Relaxed structures from a DFT study of Hf on Ge's site in GeO2 (P42/mnm)

They can include metastable forms and reference structures, such as a clean host or a free molecule. Learned potentials proposed many of the starting structures, and made any amorphous part.

A periodic cell (Ge31HfO64), relaxed in r2SCAN:
96
Lattice="0 8.8233 -5.7402 8.8233 0 -5.7402 -8.8233 0 -5.7402" pbc="T T T"
O 0.9 7.92 -15.649
O -1.358 7.469 -14.346
O 0.857 3.549 -12.92
O -0.858 5.269 -12.913
Ge -2.205 6.619 -12.912
Ge 2.214 6.609 -12.912
O -3.557 7.964 -12.913
O 0.865 7.958 -12.892
O 5.275 7.967 -12.921
O -1.337 3.044 -11.482
Ge 0.001 4.407 -11.482
O 1.354 5.748 -11.482
O -3.066 5.758 -11.482
O -5.784 7.49 -11.482
O -1.348 7.477 -11.483
O 3.075 7.47 -11.483
Ge 4.417 8.822 -11.482
O -3.557 3.557 -10.052
O -5.266 5.268 -10.053
O -0.859 5.269 -10.051
Ge -2.205 6.619 -10.053
Ge 2.215 6.61 -10.053
O -3.558 7.965 -10.052
O 0.865 7.958 -10.074
Ge -2.222 2.223 -10.027
Ge 2.239 2.241 -10.037
O 0.857 3.548 -10.044
O 5.267 3.557 -10.043
O 3.556 5.269 -10.044
Ge -6.6 6.6 -10.027
Ge 6.584 6.585 -10.037
O 5.274 7.966 -10.043
O -0.901 0.902 -9.914
Ge -0.002 0.002 -8.553
O -3.095 1.368 -8.597
O 1.356 1.356 -8.606
O 5.728 1.369 -8.628
O -5.751 3.075 -8.628
O -1.368 3.096 -8.596
O 3.072 3.074 -8.598
O 7.455 3.095 -8.628
Ge -4.411 4.413 -8.612
Ge 0 4.412 -8.612
Ge 4.411 4.413 -8.613
O -7.454 5.728 -8.596
O 1.37 5.727 -8.629
O -3.073 5.751 -8.626
O 5.751 5.751 -8.598
O -5.729 7.456 -8.596
O -1.358 7.469 -8.62
O 3.095 7.456 -8.628
O 0.9 7.92 -7.315
O -5.275 0.86 -7.181
O -0.866 0.867 -7.151
O 3.556 0.86 -7.173
Ge -6.584 2.241 -7.189
Ge -2.216 2.216 -7.172
Ge 2.204 2.205 -7.172
Ge 6.601 2.222 -7.197
O -3.557 3.556 -7.181
O 0.858 3.556 -7.173
O 5.266 3.557 -7.173
O -5.267 5.268 -7.182
O -0.857 5.277 -7.181
O 3.557 5.268 -7.172
Ge -2.239 6.585 -7.188
Ge 2.222 6.6 -7.198
Ge -4.418 0.003 -5.743
Ge 0 0 -5.742
O 1.347 1.348 -5.742
O 5.78 1.337 -5.742
O -7.398 1.426 -5.743
O -3.076 1.355 -5.742
O -5.73 3.096 -5.742
O -1.355 3.077 -5.743
O 3.065 3.067 -5.742
Ge -4.412 4.413 -5.742
Ge -0.002 4.418 -5.743
Ge 4.412 4.411 -5.742
O -3.095 5.729 -5.742
O 1.336 5.781 -5.742
O -1.425 7.4 -5.742
Hf 0.005 8.82 -5.742
O -5.276 0.859 -4.304
O -0.867 0.867 -4.334
O 3.555 0.86 -4.311
Ge -2.215 2.216 -4.313
Ge 2.204 2.205 -4.313
O 0.858 3.556 -4.312
O -0.858 5.277 -4.303
Ge -4.412 0.001 -2.872
Ge -0.001 0.001 -2.932
Ge 4.411 0.001 -2.872
O 1.355 1.357 -2.879
Ge 0 4.412 -2.872
O -0.902 0.901 -1.571

A periodic cell (Ge31HfO64, charge +2), relaxed in r2SCAN:
96
Lattice="0 8.8233 -5.7402 8.8233 0 -5.7402 -8.8233 0 -5.7402" pbc="T T T"
O 1.028 8.315 -15.888
O 1.31 5.847 -14.409
O -1.283 7.449 -14.387
O 0.874 3.485 -12.932
O -0.832 5.248 -12.916
Ge -2.173 6.63 -12.921
Ge 2.201 6.622 -12.932
O 5.293 7.929 -12.923
O -3.53 7.986 -12.929
O 0.861 7.977 -12.912
O 2.941 2.936 -11.472
O -1.29 2.994 -11.486
Ge 0.026 4.394 -11.481
Ge 4.37 4.395 -11.48
Ge -4.419 4.462 -11.507
O 1.352 5.737 -11.501
O -3.047 5.766 -11.499
O -5.725 7.478 -11.499
O -1.323 7.468 -11.49
O 3.075 7.452 -11.496
Ge -4.384 8.822 -11.469
Ge 4.43 8.78 -11.484
O 1.391 0.74 -10.938
O 5.2 3.532 -10.055
O -3.555 3.566 -10.092
O -0.846 5.238 -10.059
O 3.507 5.237 -10.056
O -5.24 5.267 -10.05
Ge -6.501 6.588 -10.072
Ge -2.18 6.614 -10.064
Ge 2.205 6.604 -10.06
O 0.876 7.951 -10.09
Ge -2.257 2.273 -9.996
O 0.851 3.466 -10.046
Ge 6.557 6.529 -10.03
O 5.281 7.939 -10.035
O -3.533 7.952 -10.044
Ge 2.25 2.169 -9.918
O -0.948 0.948 -9.802
O -5.706 3.092 -8.7
O 7.402 3.179 -8.663
Ge 0.033 8.794 -8.689
O -3.137 1.397 -8.584
O 5.749 1.379 -8.624
O -1.402 3.128 -8.571
O 3.073 3.076 -8.562
Ge -4.383 4.416 -8.619
Ge 0.009 4.399 -8.607
Ge 4.382 4.428 -8.612
O -3.065 5.724 -8.643
O 5.749 5.744 -8.583
O 1.334 5.76 -8.626
O -5.744 7.483 -8.617
O -1.352 7.457 -8.615
O 3.054 7.486 -8.629
Ge 4.408 8.817 -8.615
Ge -0.033 0.078 -8.504
O 1.359 1.36 -8.498
Ge -6.496 2.277 -7.324
O -5.316 0.843 -7.156
Ge -2.233 2.223 -7.156
Ge 6.58 2.308 -7.24
O -3.621 3.526 -7.162
O 0.871 3.573 -7.157
O 5.242 3.564 -7.163
O -5.328 5.217 -7.195
O -0.854 5.268 -7.18
O 3.526 5.295 -7.183
Ge -2.244 6.522 -7.205
Ge 2.15 6.674 -7.193
O 0.804 8.001 -7.212
O -0.897 0.878 -7.115
O 3.615 0.874 -7.148
Ge 2.232 2.222 -7.128
Hf 8.321 0.171 -5.822
O 5.976 1.211 -5.763
O -3.129 5.705 -5.751
Ge -0.002 0.01 -5.736
O 1.362 1.344 -5.737
O -3.081 1.357 -5.737
O -1.369 3.088 -5.741
O 3.078 3.092 -5.735
Ge -0.002 4.422 -5.741
O 1.321 5.837 -5.717
O -1.428 7.315 -5.732
O -5.207 0.872 -4.264
O -0.846 0.87 -4.334
O 3.608 0.873 -4.34
Ge -2.212 2.217 -4.32
Ge 2.221 2.203 -4.347
O 0.872 3.564 -4.309
O -0.869 5.269 -4.319
Ge -4.366 0.001 -2.858
O 1.421 1.331 -2.902
Ge -0.004 4.421 -2.895
O -0.839 1.068 -1.74

A periodic cell (Ge77HfO156), relaxed in r2SCAN:
234
Lattice="0 13.235 2.8701 -13.235 0 2.8701 8.8233 4.4117 11.4803" pbc="T T T"
O -5.269 0.86 1.434
O -0.861 5.269 1.433
Ge -2.223 2.222 1.457
O -0.898 0.899 1.566
O -11.806 1.428 2.87
O -7.476 1.352 2.869
O -3.097 1.37 2.889
O 1.358 1.358 2.873
O -10.129 3.107 2.87
O -5.758 3.065 2.87
O -1.371 3.097 2.889
Ge -8.805 4.43 2.87
Ge -4.415 4.415 2.871
Ge -0.003 4.417 2.874
O -7.471 5.764 2.87
O -3.065 5.758 2.87
O 1.348 5.761 2.87
O -5.765 7.471 2.87
O -1.352 7.476 2.869
Ge -4.43 8.805 2.87
Ge -0.003 8.824 2.87
O -3.107 10.128 2.871
O -1.429 11.807 2.871
Hf 0.002 13.233 2.87
O -9.674 0.866 4.31
Ge -10.987 2.248 4.316
Ge -6.618 2.208 4.306
Ge -2.213 2.212 4.315
Ge 2.204 2.204 4.309
O -12.371 3.561 4.312
O -7.953 3.565 4.31
O -3.56 3.559 4.307
O 0.858 3.557 4.307
O -9.671 5.283 4.31
O -5.274 5.274 4.303
O -0.855 5.28 4.31
Ge -11.027 6.618 4.306
Ge -6.618 6.618 4.308
Ge -2.208 6.618 4.306
Ge 2.206 6.619 4.305
O -7.964 7.963 4.304
O -3.565 7.953 4.31
O 0.859 7.968 4.303
O -9.677 9.676 4.308
O -5.283 9.671 4.31
O -0.865 9.675 4.311
Ge -6.619 11.027 4.306
Ge -2.249 10.988 4.317
O -3.562 12.37 4.312
O 0.898 12.336 4.438
O -5.758 3.064 5.741
O -1.349 3.069 5.745
O 3.065 3.063 5.739
Ge -8.814 4.423 5.743
Ge -4.413 4.414 5.734
Ge 0.001 4.415 5.741
O -7.475 5.765 5.742
O -3.064 5.758 5.74
O 1.347 5.763 5.739
O -10.171 7.481 5.741
O -5.765 7.475 5.742
O -1.35 7.478 5.741
O 3.063 7.478 5.74
Ge -8.818 8.817 5.741
Ge -4.423 8.814 5.743
Ge 0.002 8.819 5.744
O -11.905 10.196 5.739
O -7.481 10.171 5.742
O -10.196 11.905 5.739
O -5.762 11.887 5.741
O -1.359 11.878 5.744
Ge -8.824 13.238 5.739
Ge -4.418 13.238 5.745
O -10.157 3.079 5.754
O 1.37 10.138 5.758
O -3.079 10.157 5.755
Ge -0.001 13.236 5.805
Ge -6.619 2.206 7.175
Ge -2.206 2.206 7.175
O -7.961 3.558 7.176
O -3.553 3.553 7.164
O 0.861 3.555 7.174
O 5.268 3.554 7.173
O -9.68 5.276 7.176
O -5.273 5.273 7.164
O -0.856 5.273 7.175
O 3.545 5.266 7.17
Ge -6.619 6.619 7.177
Ge -2.205 6.619 7.174
Ge 2.205 6.617 7.175
O -7.965 7.965 7.176
O -3.558 7.961 7.176
O 0.853 7.956 7.18
O -9.678 9.678 7.172
O -5.276 9.68 7.176
O -0.857 9.681 7.178
O 3.557 9.678 7.18
Ge -11.013 11.012 7.196
Ge -6.62 11.029 7.176
Ge -2.204 11.031 7.18
Ge 2.211 11.023 7.184
O -7.969 12.376 7.173
O -3.557 12.377 7.178
O 0.861 12.373 7.213
O -5.281 14.09 7.18
O -0.863 14.098 7.212
O -5.759 3.063 8.604
O -1.342 3.063 8.605
O 3.066 3.062 8.609
Ge -8.825 4.412 8.609
Ge -4.411 4.411 8.585
Ge 0.003 4.412 8.608
Ge 4.407 4.414 8.606
O -7.481 5.762 8.606
O -3.063 5.758 8.603
O 1.351 5.759 8.611
O 5.728 5.781 8.592
O -5.762 7.481 8.606
O -1.349 7.477 8.611
O 3.067 7.475 8.61
Ge -8.823 8.823 8.612
Ge -4.412 8.825 8.609
Ge 0 8.822 8.612
Ge 4.411 8.824 8.609
O -7.479 10.172 8.611
O -3.063 10.17 8.61
O 1.35 10.165 8.615
O -10.139 11.865 8.628
O -5.763 11.888 8.61
O -1.349 11.888 8.618
O 3.069 11.884 8.615
Ge -8.819 13.233 8.614
Ge -4.415 13.234 8.612
Ge -0.001 13.235 8.636
Ge 4.413 13.235 8.612
O -7.478 14.585 8.611
O -3.07 14.584 8.615
O 1.347 14.583 8.617
O -3.549 3.549 10.008
O 0.868 3.557 10.04
O -5.274 5.274 10.008
O -0.855 5.27 10.043
O 3.556 5.271 10.047
Ge -6.623 6.624 10.037
Ge -2.208 6.616 10.04
Ge 2.208 6.617 10.044
Ge 6.601 6.634 10.025
O -7.968 7.968 10.041
O -3.555 7.966 10.043
O 0.864 7.967 10.044
O 5.266 7.969 10.048
O -5.266 9.69 10.041
O -0.854 9.686 10.044
O 3.554 9.682 10.045
Ge -6.617 11.03 10.046
Ge -2.207 11.028 10.047
Ge 2.208 11.027 10.043
O -7.957 12.381 10.05
O -3.556 12.374 10.045
O 5.268 12.371 10.045
O -9.68 14.092 10.047
O -5.273 14.091 10.046
O 3.549 14.089 10.044
Ge 2.207 15.441 10.046
O 0.861 12.374 10.057
O -0.859 14.094 10.057
Ge -4.412 4.411 11.416
Ge 0.006 4.409 11.475
Ge 4.412 4.409 11.481
O 5.783 5.743 11.481
O -3.054 5.769 11.477
O 1.35 5.76 11.48
O -5.781 7.508 11.463
O -1.333 7.49 11.465
O 3.069 7.476 11.479
O 7.492 7.452 11.481
Ge -4.414 8.827 11.477
Ge 0.011 8.833 11.477
Ge 4.406 8.829 11.48
O -7.475 10.168 11.48
O -3.062 10.168 11.48
O 1.353 10.172 11.479
O 5.759 10.166 11.479
O -5.759 11.884 11.482
O -1.348 11.888 11.48
O 3.063 11.882 11.479
Ge -4.413 13.232 11.479
Ge 0.002 13.233 11.487
Ge 4.402 13.224 11.478
O -7.477 14.583 11.481
O -3.063 14.578 11.475
O 1.346 14.583 11.48
O 5.745 14.568 11.466
O -5.31 5.31 12.785
O -0.85 5.276 12.908
Ge 2.207 6.62 12.914
Ge -2.163 6.659 12.903
O -3.547 7.972 12.91
O 0.871 7.975 12.91
O 5.265 7.97 12.913
O -5.271 9.679 12.918
O -0.847 9.694 12.91
O 3.552 9.684 12.916
Ge -6.618 11.027 12.915
Ge -2.204 11.028 12.915
Ge 2.207 11.028 12.913
Ge 6.615 11.028 12.914
O -3.557 12.367 12.911
O 0.862 12.373 12.917
O 5.259 12.363 12.911
O -5.27 14.09 12.914
O -0.852 14.087 12.913
O 3.541 14.082 12.911
O 7.959 14.086 12.909
Ge -6.617 15.442 12.911
Ge -2.199 15.434 12.905
Ge 2.206 15.439 12.914
Ge 6.575 15.399 12.905
O 5.262 16.781 12.91
Ge -4.409 13.229 14.346
Ge 0.003 13.231 14.349
O -3.04 14.549 14.331
O -5.77 16.289 14.347
O -1.314 16.276 14.331
Ge -4.41 8.822 14.351
O -3.06 10.17 14.351
O -5.76 11.885 14.35
O -1.347 11.889 14.351
O 1.345 14.581 14.351
O 3.064 16.295 14.351
O -3.513 16.747 15.653
O -3.551 12.378 15.788
Ge -2.188 15.423 15.763
O 0.857 16.786 15.787

A periodic cell (Ge31HfO64), relaxed in HSE06:
96
Lattice="0 8.8233 -5.7402 8.8233 0 -5.7402 -8.8233 0 -5.7402" pbc="T T T"
O 0.899 7.922 -15.639
O -1.364 7.462 -14.346
O 0.854 3.554 -12.921
O -0.855 5.263 -12.913
Ge -2.205 6.62 -12.912
Ge 2.214 6.609 -12.914
O -3.564 7.969 -12.912
O 0.859 7.965 -12.89
O 5.27 7.969 -12.92
O -1.341 3.035 -11.483
Ge 0.002 4.407 -11.483
O -3.061 5.762 -11.482
O 1.36 5.755 -11.482
O -5.792 7.486 -11.483
O -1.354 7.471 -11.482
O 3.069 7.464 -11.482
Ge 4.417 8.822 -11.483
O -3.561 3.561 -10.052
O -5.263 5.264 -10.053
O -0.855 5.262 -10.053
Ge -2.205 6.62 -10.053
Ge 2.215 6.609 -10.051
O -3.563 7.968 -10.052
O 0.858 7.965 -10.075
Ge -2.222 2.223 -10.022
Ge 2.243 2.245 -10.039
O 0.853 3.554 -10.045
O 5.263 3.561 -10.043
O 3.56 5.265 -10.043
Ge -6.6 6.601 -10.021
Ge 6.579 6.581 -10.038
O 5.269 7.969 -10.045
O -0.9 0.901 -9.901
Ge -0.001 0.001 -8.55
O -3.092 1.372 -8.595
O 1.363 1.364 -8.606
O 5.73 1.372 -8.629
O -5.755 3.07 -8.626
O -1.373 3.093 -8.595
O 3.068 3.071 -8.599
O 7.452 3.094 -8.629
Ge -4.412 4.413 -8.61
Ge -0.001 4.412 -8.613
Ge 4.412 4.412 -8.614
O -7.451 5.73 -8.596
O 1.372 5.73 -8.63
O -3.07 5.754 -8.627
O 5.754 5.755 -8.598
O -5.731 7.452 -8.595
O -1.363 7.462 -8.62
O 3.092 7.453 -8.63
O 0.9 7.922 -7.327
O -5.27 0.856 -7.181
O -0.859 0.861 -7.15
O 3.562 0.856 -7.173
Ge -6.58 2.245 -7.186
Ge -2.216 2.216 -7.173
Ge 2.204 2.205 -7.172
Ge 6.601 2.223 -7.204
O -3.561 3.56 -7.182
O 0.854 3.563 -7.172
O 5.263 3.561 -7.172
O -5.263 5.264 -7.182
O -0.854 5.271 -7.181
O 3.561 5.264 -7.172
Ge -2.244 6.581 -7.188
Ge 2.223 6.6 -7.204
Ge -4.417 0.004 -5.742
Ge 0 0.001 -5.743
O 5.789 1.341 -5.743
O -7.388 1.435 -5.742
O -3.07 1.361 -5.742
O 1.353 1.354 -5.742
O -5.727 3.098 -5.742
O -1.361 3.071 -5.742
O 3.061 3.062 -5.742
Ge -4.412 4.413 -5.742
Ge -0.003 4.418 -5.742
Ge 4.412 4.412 -5.743
O -3.096 5.728 -5.743
O 1.339 5.791 -5.742
O -1.436 7.388 -5.742
Hf 0.003 8.822 -5.742
O -5.271 0.856 -4.304
O -0.859 0.86 -4.335
O 3.562 0.856 -4.312
Ge -2.215 2.216 -4.31
Ge 2.204 2.205 -4.313
O 0.855 3.563 -4.312
O -0.855 5.272 -4.304
Ge -4.412 0.001 -2.872
Ge -0.001 0.002 -2.934
Ge 4.412 0.001 -2.872
O 1.363 1.364 -2.878
Ge 0 4.412 -2.872
O -0.9 0.9 -1.583

A periodic cell (Ge31HfO64, charge +2), relaxed in HSE06:
96
Lattice="0 8.8233 -5.7402 8.8233 0 -5.7402 -8.8233 0 -5.7402" pbc="T T T"
O 1.031 8.337 -15.86
O -1.298 7.456 -14.383
O 0.879 3.49 -12.937
O -0.822 5.243 -12.922
Ge -2.173 6.632 -12.925
Ge 2.195 6.625 -12.938
O 5.287 7.932 -12.923
O -3.544 7.988 -12.926
O 0.847 7.993 -12.919
O -1.29 2.997 -11.491
Ge 0.032 4.393 -11.484
Ge 4.381 4.411 -11.479
O 1.353 5.744 -11.504
O -3.036 5.766 -11.5
O 3.062 7.449 -11.499
O -5.733 7.479 -11.492
O -1.33 7.464 -11.494
Ge 4.419 8.779 -11.486
O 1.382 0.715 -10.892
O 5.193 3.538 -10.056
O -3.551 3.566 -10.087
O -0.837 5.235 -10.06
O 3.509 5.233 -10.059
O -5.222 5.259 -10.059
Ge -6.476 6.562 -10.072
Ge -2.177 6.619 -10.066
Ge 2.201 6.602 -10.062
O 0.87 7.959 -10.088
Ge -2.256 2.275 -9.995
O 0.851 3.47 -10.042
Ge 6.553 6.529 -10.03
O 5.272 7.939 -10.042
O -3.538 7.955 -10.048
Ge 2.25 2.167 -9.914
O -0.955 0.951 -9.797
O -5.703 3.099 -8.701
O 7.409 3.162 -8.666
O -7.494 5.838 -8.672
Ge 0.035 8.796 -8.69
O -3.132 1.4 -8.582
O 5.753 1.385 -8.625
O -1.409 3.124 -8.567
O 3.069 3.071 -8.565
Ge -4.376 4.42 -8.616
Ge 0.007 4.401 -8.607
Ge 4.38 4.426 -8.614
O -3.063 5.723 -8.639
O 5.754 5.746 -8.591
O 1.345 5.758 -8.625
O -1.361 7.447 -8.619
O -5.74 7.467 -8.621
O 3.054 7.473 -8.631
Ge 4.409 8.814 -8.617
Ge -0.048 0.102 -8.494
O 1.358 1.378 -8.489
Ge -6.482 2.293 -7.333
O -5.316 0.847 -7.164
O 3.613 0.862 -7.15
Ge -2.241 2.226 -7.155
Ge 6.584 2.304 -7.241
O -3.63 3.53 -7.16
O 0.862 3.583 -7.152
O 5.252 3.564 -7.171
O -5.319 5.217 -7.194
O -0.855 5.267 -7.179
O 3.542 5.284 -7.181
Ge -2.25 6.519 -7.207
Ge 2.15 6.678 -7.194
O 0.806 8.004 -7.236
O -0.891 0.882 -7.107
Ge 2.228 2.224 -7.127
Hf 8.333 0.164 -5.815
O 5.97 1.225 -5.761
Ge 4.422 4.452 -5.773
O -3.127 5.702 -5.75
Ge -4.389 0.004 -5.729
Ge -0.002 0.008 -5.733
O -3.08 1.36 -5.735
O 1.369 1.353 -5.734
O -5.901 2.913 -5.735
O -1.383 3.085 -5.739
O 3.076 3.081 -5.737
Ge -0.007 4.423 -5.741
O 1.332 5.845 -5.717
O -1.446 7.309 -5.733
O -5.201 0.872 -4.255
O -0.837 0.859 -4.337
O 3.605 0.862 -4.337
Ge -2.213 2.215 -4.321
Ge 2.218 2.201 -4.348
O 0.867 3.574 -4.315
O -0.866 5.269 -4.319
Ge -4.363 0.002 -2.859
O 1.427 1.358 -2.899
Ge -0.006 4.418 -2.898
O -0.85 1.044 -1.739

A periodic cell (Ge31HfO64, charge +2), relaxed in DD-RSH-CAM:
96
Lattice="0 8.8233 -5.7402 8.8233 0 -5.7402 -8.8233 0 -5.7402" pbc="T T T"
O 1.026 8.359 -15.834
O -1.313 7.458 -14.376
O 0.879 3.502 -12.941
O -0.818 5.242 -12.928
Ge -2.175 6.633 -12.924
Ge 2.197 6.622 -12.939
O 5.282 7.935 -12.924
O -3.554 7.989 -12.926
O 0.844 7.996 -12.919
O -1.294 2.997 -11.495
Ge 0.029 4.393 -11.486
Ge 4.398 4.426 -11.478
O 1.353 5.748 -11.504
O -3.031 5.768 -11.501
O 3.058 7.446 -11.5
O -5.744 7.482 -11.491
O -1.334 7.461 -11.494
Ge 4.415 8.78 -11.487
O 1.372 0.708 -10.855
O 5.191 3.546 -10.055
O -3.548 3.569 -10.087
O -0.834 5.232 -10.059
O 3.515 5.231 -10.061
O -5.21 5.253 -10.063
Ge -6.464 6.546 -10.071
Ge -2.178 6.62 -10.069
Ge 2.202 6.599 -10.063
O 0.869 7.962 -10.089
Ge -2.256 2.271 -9.996
O 0.848 3.477 -10.041
Ge 6.554 6.534 -10.028
O 5.265 7.942 -10.042
O -3.543 7.957 -10.049
Ge 2.25 2.167 -9.911
O -0.958 0.945 -9.802
O -5.703 3.1 -8.706
O 7.419 3.144 -8.666
O -7.481 5.832 -8.67
Ge 0.031 8.797 -8.696
O -3.126 1.399 -8.58
O 5.754 1.387 -8.63
O -1.407 3.115 -8.569
O 3.069 3.067 -8.562
Ge -4.372 4.418 -8.615
Ge 0.006 4.402 -8.608
Ge 4.379 4.425 -8.615
O -3.062 5.725 -8.636
O 1.349 5.76 -8.626
O 5.758 5.751 -8.594
O -1.367 7.44 -8.625
O -5.739 7.455 -8.623
O 3.052 7.467 -8.63
Ge 4.408 8.815 -8.618
Ge -0.048 0.109 -8.49
O 1.355 1.395 -8.481
Ge -6.479 2.301 -7.337
O -5.311 0.847 -7.17
O 3.612 0.853 -7.153
Ge -2.244 2.228 -7.155
Ge 6.585 2.299 -7.242
O -3.63 3.533 -7.158
O 0.857 3.592 -7.152
O 5.256 3.568 -7.174
O -5.31 5.213 -7.19
O -0.856 5.266 -7.178
O 3.553 5.277 -7.182
Ge -2.249 6.524 -7.208
Ge 2.151 6.677 -7.197
O 0.81 8.008 -7.248
O -0.889 0.883 -7.105
Ge 2.226 2.228 -7.121
Hf 8.346 0.142 -5.814
O 5.96 1.244 -5.761
Ge 4.433 4.446 -5.777
O -3.119 5.706 -5.751
Ge -4.392 0.003 -5.731
Ge -0.002 0.003 -5.734
O -3.079 1.362 -5.735
O 1.369 1.357 -5.735
O -5.915 2.896 -5.734
O -1.389 3.082 -5.738
O 3.08 3.078 -5.738
Ge -0.009 4.424 -5.742
O 1.338 5.851 -5.719
O -1.457 7.312 -5.733
Ge 2.218 2.202 -4.355
O -5.202 0.866 -4.255
O -0.836 0.854 -4.339
O 3.603 0.855 -4.335
Ge -2.217 2.216 -4.321
O 0.863 3.583 -4.319
O -0.864 5.269 -4.317
Ge -4.364 0.001 -2.859
O 1.425 1.376 -2.904
Ge -0.006 4.417 -2.897
O -0.861 1.021 -1.735

A periodic cell (Ge31HfO64), relaxed in DD-RSH-CAM:
96
Lattice="0 8.8233 -5.7402 8.8233 0 -5.7402 -8.8233 0 -5.7402" pbc="T T T"
O 0.895 7.928 -15.636
O -1.369 7.457 -14.343
O 0.853 3.559 -12.92
O -0.852 5.257 -12.913
Ge -2.205 6.619 -12.912
Ge 2.216 6.608 -12.912
O -3.568 7.971 -12.912
O 0.854 7.969 -12.889
O 5.265 7.97 -12.921
O -1.339 3.03 -11.482
Ge 0.002 4.408 -11.482
O -3.059 5.765 -11.482
O 1.362 5.758 -11.482
O -5.796 7.487 -11.482
O -1.359 7.466 -11.483
O 3.066 7.462 -11.482
Ge 4.416 8.821 -11.482
O -3.562 3.562 -10.053
O -5.261 5.263 -10.053
O -0.853 5.257 -10.052
Ge -2.205 6.619 -10.053
Ge 2.216 6.608 -10.053
O -3.568 7.971 -10.052
O 0.854 7.969 -10.076
Ge -2.22 2.221 -10.023
Ge 2.245 2.246 -10.036
O 0.853 3.558 -10.044
O 5.26 3.563 -10.041
O 3.563 5.261 -10.042
Ge -6.603 6.603 -10.023
Ge 6.578 6.579 -10.037
O 5.265 7.97 -10.044
O -0.895 0.896 -9.898
O -3.087 1.375 -8.595
O 1.367 1.369 -8.603
O 5.737 1.375 -8.63
O -5.756 3.069 -8.626
O -1.375 3.087 -8.595
O 3.068 3.069 -8.599
O 7.449 3.087 -8.629
Ge -4.412 4.412 -8.611
Ge 0 4.412 -8.612
Ge 4.411 4.412 -8.613
O -7.449 5.737 -8.595
O 1.375 5.737 -8.63
O -3.068 5.756 -8.625
O 5.755 5.756 -8.599
O -5.737 7.45 -8.595
O 3.086 7.45 -8.63
O -1.369 7.457 -8.622
Ge -0.001 0.001 -8.547
O 0.895 7.928 -7.329
O -5.265 0.855 -7.181
O 3.567 0.853 -7.173
Ge -6.578 2.246 -7.189
Ge -2.217 2.217 -7.172
Ge 2.205 2.205 -7.172
Ge 6.603 2.221 -7.202
O -3.564 3.563 -7.183
O 0.852 3.568 -7.172
O 5.261 3.562 -7.172
O -5.26 5.261 -7.183
O -0.854 5.266 -7.181
O 3.562 5.262 -7.172
Ge -2.246 6.579 -7.188
Ge 2.22 6.603 -7.202
O -0.855 0.856 -7.149
Ge -4.417 0.004 -5.742
Ge 0 0 -5.742
O 5.794 1.339 -5.742
O -7.382 1.442 -5.742
O -3.066 1.363 -5.742
O 1.358 1.359 -5.742
O -5.728 3.097 -5.742
O -1.363 3.067 -5.742
O 3.059 3.06 -5.742
Ge -4.412 4.412 -5.742
Ge -0.004 4.417 -5.742
Ge 4.412 4.412 -5.742
O -3.096 5.728 -5.742
O 1.338 5.795 -5.742
O -1.441 7.383 -5.742
Hf 0.002 8.822 -5.742
O -5.265 0.855 -4.304
O -0.855 0.856 -4.336
O 3.567 0.853 -4.312
Ge -2.216 2.217 -4.313
Ge 2.205 2.205 -4.312
O 0.852 3.568 -4.312
O -0.854 5.266 -4.304
Ge -4.412 0.001 -2.872
Ge -0.001 0.001 -2.938
Ge 4.411 0.001 -2.872
O 1.367 1.369 -2.881
Ge 0 4.412 -2.872
O -0.895 0.896 -1.587
